Relaxed structures: WAlC2

One point defect at a time was put into WAlC2: Al-on-C antisite (next to 1 Al and 3 W); C-on-Al antisite. The perfect cell has 36 atoms. Its lattice was held, and the atoms relaxed.

A neutral Al-on-C antisite (next to 1 Al and 3 W) in WAlC2 (P3m1), 36-atom cell, relaxed in r2SCAN (VASP):
{"group": "R3m", "cell": {"a": 9.93, "c": 15.965}, "sites": [["Al", "3a", 0, 0, 0.1541], ["Al", "3a", 0, 0, 0.3992], ["Al", "3a", 0, 0, 0.5392], ["Al", "3a", 0, 0, 0.8225], ["Al", "18c", 0.0022, 0.3385, 0.1532], ["C", "3a", 0, 0, 0.2789], ["C", "3a", 0, 0, 0.9543], ["C", "9b", 0.1075, 0.2151, 0.4449], ["C", "9b", 0.1077, 0.5539, 0.7826], ["C", "9b", 0.1111, 0.2222, 0.7874], ["C", "18c", 0.0162, 0.3391, 0.616], ["W", "9b", 0.0779, 0.5389, 0.9843], ["W", "9b", 0.0975, 0.195, 0.6682], ["W", "9b", 0.1109, 0.2218, 0.9946]]}

A neutral Al-on-C antisite (next to 1 Al and 3 W) in WAlC2 (P3m1), 36-atom cell, relaxed in PBEsol (VASP):
{"group": "R3m", "cell": {"a": 9.884, "c": 15.997}, "sites": [["Al", "3a", 0, 0, 0.1541], ["Al", "3a", 0, 0, 0.3992], ["Al", "3a", 0, 0, 0.5399], ["Al", "3a", 0, 0, 0.823], ["Al", "18c", 0.0024, 0.3388, 0.1535], ["C", "3a", 0, 0, 0.2788], ["C", "3a", 0, 0, 0.9541], ["C", "9b", 0.1076, 0.5538, 0.7829], ["C", "9b", 0.108, 0.216, 0.4435], ["C", "9b", 0.1108, 0.5554, 0.4538], ["C", "18c", 0.0176, 0.339, 0.6164], ["W", "9b", 0.0788, 0.5394, 0.9836], ["W", "9b", 0.0979, 0.1958, 0.6681], ["W", "9b", 0.1107, 0.2215, 0.9951]]}

A neutral C-on-Al antisite in WAlC2 (P3m1), 36-atom cell, relaxed in r2SCAN (VASP):
{"group": "R3m", "cell": {"a": 9.93, "c": 15.965}, "sites": [["Al", "3a", 0, 0, 0.1351], ["Al", "3a", 0, 0, 0.8174], ["Al", "18c", 0.0085, 0.3418, 0.1503], ["C", "3a", 0, 0, 0.2605], ["C", "3a", 0, 0, 0.4864], ["C", "3a", 0, 0, 0.5849], ["C", "3a", 0, 0, 0.9516], ["C", "9b", 0.0902, 0.1804, 0.4495], ["C", "9b", 0.1052, 0.5526, 0.7714], ["C", "9b", 0.1094, 0.5547, 0.4492], ["C", "18c", 0.0116, 0.3407, 0.283], ["W", "9b", 0.1001, 0.55, 0.6521], ["W", "9b", 0.1013, 0.2026, 0.3252], ["W", "9b", 0.1024, 0.2049, 0.6574]]}

A neutral C-on-Al antisite in WAlC2 (P3m1), 36-atom cell, relaxed in PBEsol (VASP):
{"group": "R3m", "cell": {"a": 9.884, "c": 15.997}, "sites": [["Al", "3a", 0, 0, 0.1337], ["Al", "3a", 0, 0, 0.8181], ["Al", "18c", 0.0003, 0.3242, 0.4837], ["C", "3a", 0, 0, 0.2593], ["C", "3a", 0, 0, 0.4866], ["C", "3a", 0, 0, 0.5844], ["C", "3a", 0, 0, 0.9521], ["C", "9b", 0.0888, 0.1775, 0.4498], ["C", "9b", 0.1044, 0.5522, 0.7706], ["C", "9b", 0.1092, 0.5546, 0.4493], ["C", "18c", 0.0127, 0.3408, 0.2835], ["W", "9b", 0.0998, 0.5499, 0.6514], ["W", "9b", 0.1009, 0.2017, 0.3255], ["W", "9b", 0.1022, 0.2043, 0.6577]]}
